Relaxed structures: In3Al5N8

In In3Al5N8, one In atom in 9 (site 3 of 3) was replaced by Sc or Pb. All runs used one cell of 48 atoms, in which the atoms and the lattice relaxed.

In3Al5N8 (Cm), relaxed in r2SCAN:
{"group": "Cm", "cell": {"a": 12.013, "b": 3.25, "c": 11.371, "beta": 118.39}, "sites": [["Al", "2a", 0.2483, 0.5, 0.2064], ["Al", "2a", 0.2551, 0, 0.4518], ["Al", "2a", 0.2567, 0, 0.9695], ["Al", "2a", 0.4951, 0.5, 0.6676], ["Al", "2a", 0.4989, 0.5, 0.1671], ["In", "2a", 0.0078, 0.5, 0.9225], ["In", "2a", 0.2415, 0.5, 0.7053], ["In", "2a", 0.4995, 0, 0.4126], ["N", "2a", 0.1754, 0, 0.7764], ["N", "2a", 0.1886, 0, 0.2576], ["N", "2a", 0.2016, 0.5, 0.4975], ["N", "2a", 0.209, 0.5, 0.0241], ["N", "2a", 0.4263, 0.5, 0.282], ["N", "2a", 0.438, 0, 0.5621], ["N", "2a", 0.4388, 0.5, 0.7922], ["N", "2a", 0.4393, 0, 0.0653]]}

In3Al5N8 (Cm), relaxed in PBEsol:
{"group": "Cm", "cell": {"a": 12.008, "b": 3.253, "c": 11.356, "beta": 118.33}, "sites": [["Al", "2a", 0.2478, 0.5, 0.2067], ["Al", "2a", 0.2549, 0, 0.4519], ["Al", "2a", 0.2568, 0, 0.9692], ["Al", "2a", 0.495, 0.5, 0.667], ["Al", "2a", 0.499, 0.5, 0.167], ["In", "2a", 0.0083, 0.5, 0.9226], ["In", "2a", 0.2419, 0.5, 0.7057], ["In", "2a", 0.4996, 0, 0.4127], ["N", "2a", 0.1755, 0, 0.7759], ["N", "2a", 0.1881, 0, 0.2575], ["N", "2a", 0.2014, 0.5, 0.498], ["N", "2a", 0.2091, 0.5, 0.024], ["N", "2a", 0.4262, 0.5, 0.2824], ["N", "2a", 0.4377, 0, 0.5618], ["N", "2a", 0.439, 0.5, 0.7926], ["N", "2a", 0.4396, 0, 0.0651]]}

Sc substituting for In (site 3 of 3) in In3Al5N8 (Cm), 1 in 9, relaxed in r2SCAN:
48
Lattice="5.9982 -4.8678 -0.0046 5.9982 4.8678 -0.0046 0.5729 -4.8678 9.9979" pbc="T T T"
Al 2.769 -1.615 0.307
Al 8.747 0 0.291
Al 2.769 1.615 0.307
In 5.49 -3.234 0.768
Sc 5.51 0 0.785
In 5.49 3.234 0.768
N 5.58 -1.575 2.045
N 5.58 1.575 2.045
N 5.596 -4.868 2.065
N 8.664 -3.241 2.233
N 2.665 -1.627 2.237
N 8.668 0 2.224
In 7.493 -4.868 2.945
In 7.482 -1.62 2.935
In 7.482 1.62 2.935
Al 4.246 -4.868 3.315
Al 4.247 -1.621 3.317
Al 4.247 1.621 3.317
N 4.364 -3.245 4.37
N 10.362 -1.622 4.365
N 4.36 0 4.375
N 6.848 -4.868 5.019
N 6.849 -1.621 5.012
N 6.849 1.621 5.012
Al 5.96 -6.491 5.477
Al 5.96 -3.245 5.477
Al 5.958 0 5.477
In 8.814 -4.868 5.868
In 2.819 -3.249 5.87
In 8.817 -1.619 5.865
N 2.996 -4.868 7.185
N 8.986 -3.243 7.17
N 2.987 -1.625 7.175
N 5.711 -6.493 7.418
N 5.711 -3.242 7.418
N 5.71 0 7.418
Al 4.726 -4.868 7.947
Al 10.714 -3.245 7.926
Al 4.716 -1.623 7.93
Al 7.499 -6.486 8.328
Al 1.5 -4.868 8.33
Al 7.499 -3.25 8.328
N 7.662 -8.115 9.344
N 7.662 -1.62 9.344
N 7.632 -4.868 9.36
N 10.195 -6.49 9.748
N 10.195 -3.246 9.748
N 4.252 -4.868 9.789

Sc substituting for In (site 3 of 3) in In3Al5N8 (Cm), 1 in 9, relaxed in PBEsol:
48
Lattice="5.9952 -4.8705 -0.0011 5.9952 4.8705 -0.0011 0.5785 -4.8705 9.9919" pbc="T T T"
Al 2.767 -1.615 0.312
Al 8.74 0 0.298
Al 2.767 1.615 0.312
In 5.483 -3.234 0.769
Sc 5.506 0 0.785
In 5.483 3.234 0.769
N 5.575 -1.571 2.041
N 5.575 1.571 2.041
N 5.593 -4.871 2.06
N 8.655 -3.242 2.242
N 2.66 -1.629 2.243
N 8.661 0 2.232
In 7.487 -4.871 2.944
In 7.475 -1.62 2.934
In 7.475 1.62 2.934
Al 4.243 -4.871 3.321
Al 4.244 -1.622 3.324
Al 4.244 1.622 3.324
N 4.365 -3.247 4.373
N 10.36 -1.623 4.372
N 4.361 0 4.379
N 6.852 -4.871 5.014
N 6.852 -1.622 5.008
N 6.852 1.622 5.008
Al 5.963 -6.494 5.477
Al 5.963 -3.247 5.477
Al 5.961 0 5.476
In 8.812 -4.871 5.868
In 2.82 -3.251 5.867
In 8.815 -1.619 5.866
N 3.003 -4.871 7.18
N 8.989 -3.244 7.167
N 2.994 -1.627 7.168
N 5.719 -6.497 7.417
N 5.719 -3.244 7.417
N 5.718 0 7.417
Al 4.738 -4.871 7.944
Al 10.721 -3.247 7.925
Al 4.725 -1.624 7.926
Al 7.5 -6.489 8.328
Al 1.504 -4.871 8.327
Al 7.5 -3.252 8.328
N 7.661 -8.12 9.345
N 7.661 -1.621 9.345
N 7.628 -4.871 9.362
N 10.193 -6.494 9.748
N 10.193 -3.247 9.748
N 4.26 -4.871 9.789

Pb substituting for In (site 3 of 3) in In3Al5N8 (Cm), 1 in 9, relaxed in r2SCAN:
48
Lattice="6.0383 -4.8844 0.0049 6.0383 4.8844 0.0049 0.5928 -4.8844 10.0386" pbc="T T T"
Al 2.742 -1.645 0.304
Al 8.844 0 0.301
Al 2.742 1.645 0.304
In 5.518 -3.257 0.782
Pb 5.519 0 0.78
In 5.518 3.257 0.782
N 5.647 -4.884 2.086
N 5.665 -1.682 2.156
N 2.716 -1.624 2.246
N 8.746 0 2.244
N 5.665 1.682 2.156
N 8.754 -3.261 2.251
In 7.553 -4.884 2.958
In 7.584 -1.632 2.988
In 7.584 1.632 2.988
Al 4.293 -4.884 3.336
Al 4.278 -1.635 3.369
Al 4.278 1.635 3.369
N 4.4 -3.265 4.403
N 10.438 -1.62 4.408
N 4.402 0 4.409
N 6.908 -4.884 5.045
N 6.902 -1.628 5.06
N 6.902 1.628 5.06
Al 6.009 -6.509 5.504
Al 6.009 -3.259 5.504
Al 6.009 0 5.517
In 8.88 -4.884 5.908
In 2.841 -3.263 5.895
In 8.879 -1.621 5.9
N 3.003 -4.884 7.208
N 9.065 -3.247 7.204
N 3.026 -1.638 7.199
N 5.753 -6.505 7.454
N 5.753 -3.264 7.454
N 5.753 0 7.465
Al 4.735 -4.884 7.949
Al 10.794 -3.252 7.972
Al 4.756 -1.632 7.967
Al 7.56 -6.519 8.34
Al 7.56 -3.249 8.34
Al 1.516 -4.884 8.368
N 7.81 -4.884 9.316
N 7.703 -8.127 9.386
N 7.703 -1.641 9.386
N 10.285 -6.522 9.804
N 4.134 -4.884 9.759
N 10.285 -3.247 9.804

Pb substituting for In (site 3 of 3) in In3Al5N8 (Cm), 1 in 9, relaxed in PBEsol:
48
Lattice="6.0343 -4.8894 0.011 6.0343 4.8894 0.011 0.6024 -4.8894 10.0304" pbc="T T T"
Al 2.739 -1.647 0.31
Al 8.834 0 0.316
Al 2.739 1.647 0.31
In 5.51 -3.263 0.785
Pb 5.511 0 0.787
In 5.51 3.263 0.785
N 5.645 -4.889 2.085
N 5.665 -1.682 2.151
N 2.715 -1.624 2.25
N 5.665 1.682 2.151
N 8.749 -3.265 2.261
N 8.739 0 2.256
In 7.549 -4.889 2.96
In 7.581 -1.634 2.991
In 7.581 1.634 2.991
Al 4.291 -4.889 3.344
Al 4.276 -1.636 3.376
Al 4.276 1.636 3.376
N 4.404 -3.267 4.406
N 10.438 -1.622 4.417
N 4.406 0 4.412
N 6.913 -4.889 5.043
N 6.907 -1.629 5.058
N 6.907 1.629 5.058
Al 6.014 -6.516 5.504
Al 6.014 -3.262 5.504
Al 6.014 0 5.517
In 8.878 -4.889 5.909
In 2.844 -3.266 5.893
In 8.879 -1.623 5.904
N 3.014 -4.889 7.202
N 9.068 -3.252 7.205
N 3.033 -1.637 7.194
N 5.762 -6.512 7.454
N 5.762 -3.266 7.454
N 5.762 0 7.465
Al 4.749 -4.889 7.943
Al 10.801 -3.256 7.974
Al 4.767 -1.633 7.963
Al 7.558 -6.528 8.34
Al 7.558 -3.251 8.34
Al 1.521 -4.889 8.362
N 7.8 -4.889 9.326
N 7.704 -8.137 9.386
N 7.704 -1.641 9.386
N 10.284 -6.527 9.807
N 4.148 -4.889 9.757
N 10.284 -3.251 9.807
